Relaxed structures: In2AlP2As

Hydrostatic pressure was applied to In2AlP2As. The atoms and the lattice relaxed at each pressure.

In2AlP2As (P3m1), relaxed in PBE (VASP):
{"group": "P3m1", "cell": {"a": 4.161, "c": 10.175}, "sites": [["Al", "1a", 0, 0, 0.6605], ["As", "1b", "1/3", "2/3", 0.7363], ["In", "1b", "1/3", "2/3", 0.9993], ["In", "1c", "2/3", "1/3", 0.3397], ["P", "1a", 0, 0, 0.4272], ["P", "1c", "2/3", "1/3", 0.087]]}

In2AlP2As (P3m1), relaxed in PBE+D4 (CP2K):
{"group": "P3m1", "cell": {"a": 4.124, "c": 10.086}, "sites": [["Al", "1a", 0, 0, 0.6609], ["As", "1b", "1/3", "2/3", 0.7359], ["In", "1b", "1/3", "2/3", 0.9988], ["In", "1c", "2/3", "1/3", 0.3398], ["P", "1a", 0, 0, 0.4277], ["P", "1c", "2/3", "1/3", 0.087]]}

In2AlP2As (P3m1), at 0.5 GPa, relaxed in PBE (VASP):
{"group": "P3m1", "cell": {"a": 4.15, "c": 10.148}, "sites": [["Al", "1a", 0, 0, 0.6606], ["As", "1b", "1/3", "2/3", 0.7363], ["In", "1b", "1/3", "2/3", 0.9992], ["In", "1c", "2/3", "1/3", 0.3396], ["P", "1a", 0, 0, 0.4273], ["P", "1c", "2/3", "1/3", 0.087]]}

In2AlP2As (P3m1), at 0.5 GPa, relaxed in PBE+D4 (CP2K):
{"group": "P3m1", "cell": {"a": 4.114, "c": 10.061}, "sites": [["Al", "1a", 0, 0, 0.661], ["As", "1b", "1/3", "2/3", 0.7358], ["In", "1b", "1/3", "2/3", 0.9987], ["In", "1c", "2/3", "1/3", 0.3397], ["P", "1a", 0, 0, 0.4277], ["P", "1c", "2/3", "1/3", 0.087]]}

In2AlP2As (P3m1), at 1 GPa, relaxed in PBE (VASP):
{"group": "P3m1", "cell": {"a": 4.14, "c": 10.123}, "sites": [["Al", "1a", 0, 0, 0.6608], ["As", "1b", "1/3", "2/3", 0.7362], ["In", "1b", "1/3", "2/3", 0.9991], ["In", "1c", "2/3", "1/3", 0.3396], ["P", "1a", 0, 0, 0.4273], ["P", "1c", "2/3", "1/3", 0.0869]]}

In2AlP2As (P3m1), at 1 GPa, relaxed in PBE+D4 (CP2K):
{"group": "P3m1", "cell": {"a": 4.105, "c": 10.038}, "sites": [["Al", "1a", 0, 0, 0.6611], ["As", "1b", "1/3", "2/3", 0.7358], ["In", "1b", "1/3", "2/3", 0.9986], ["In", "1c", "2/3", "1/3", 0.3397], ["P", "1a", 0, 0, 0.4278], ["P", "1c", "2/3", "1/3", 0.087]]}

In2AlP2As (P3m1), at 2 GPa, relaxed in PBE (VASP):
{"group": "P3m1", "cell": {"a": 4.12, "c": 10.074}, "sites": [["Al", "1a", 0, 0, 0.661], ["As", "1b", "1/3", "2/3", 0.7362], ["In", "1b", "1/3", "2/3", 0.999], ["In", "1c", "2/3", "1/3", 0.3395], ["P", "1a", 0, 0, 0.4274], ["P", "1c", "2/3", "1/3", 0.0869]]}

In2AlP2As (P3m1), at 2 GPa, relaxed in r2SCAN (GPAW):
{"group": "P3m1", "cell": {"a": 4.086, "c": 9.996}, "sites": [["Al", "1a", 0, 0, 0.6616], ["As", "1b", "1/3", "2/3", 0.7367], ["In", "1b", "1/3", "2/3", 0.9987], ["In", "1c", "2/3", "1/3", 0.3392], ["P", "1a", 0, 0, 0.4272], ["P", "1c", "2/3", "1/3", 0.0866]]}

In2AlP2As (P3m1), at 2 GPa, relaxed in PBE+D4 (CP2K):
{"group": "P3m1", "cell": {"a": 4.086, "c": 9.993}, "sites": [["Al", "1a", 0, 0, 0.6613], ["As", "1b", "1/3", "2/3", 0.7357], ["In", "1b", "1/3", "2/3", 0.9984], ["In", "1c", "2/3", "1/3", 0.3397], ["P", "1a", 0, 0, 0.4279], ["P", "1c", "2/3", "1/3", 0.0869]]}
